Trigonal Sc2Bi2Se3 from first principles

The starting structure is that of Bi4Te3 (R-3m), with half of the Bi replaced by Sc and Te replaced by Se in one ordered arrangement.

How was it computed?
VASP relaxed the cell in PBE+D3(BJ), with PBE PAW potentials (Sc_sv, Se, Bi_d), a 450 eV cutoff, Gaussian smearing of 0.1 eV.

Computing times, on virtual CPUs of a shared server
Method | k-points | One run
PBE+D3(BJ) (VASP) | 11×11×11 | 3.4 min on 8 CPUs
One run is the wall time to compute the 7-atom cell from scratch, at fixed geometry with those k-points, plus any analysis of its bands, orbitals and charges, which differs between methods.

A machine-learned potential finds that this structure, once disturbed, distorts and gains at least 184 meV per atom. The density of states is a broadened average over interpolated bands, and can be 20% or more from the value at the Fermi level itself.

Where are the atoms?
The crystal is trigonal (R-3m). Its primitive cell in POSCAR format:
Sc2Bi2Se3
1.0
-1.8449 3.1954 0
1.8449 3.1954 0
-1.8449 -1.0651 -15.4591
Sc Se Bi
2 3 2
Direct
0.1364 0.7271 0.5907
0.8636 0.2729 0.4093
0 0 0
0.5626 0.8747 0.3121
0.4374 0.1253 0.6879
0.2885 0.4231 0.1346
0.7115 0.5769 0.8654

What does the calculation predict?
Method | Formation energy (eV/atom) | Volume per atom (Å³) | Density of states at E_F (states/eV per atom)
PBE+D3(BJ) | −0.548 | 26.04 | 1.02

It has no band gap in PBE+D3(BJ), and the states at the Fermi level are mainly Sc d and Bi p. Local-orbital rev-vdW-DF2 in the program CP2K disagrees on the volume per atom, giving 28.22 Å³.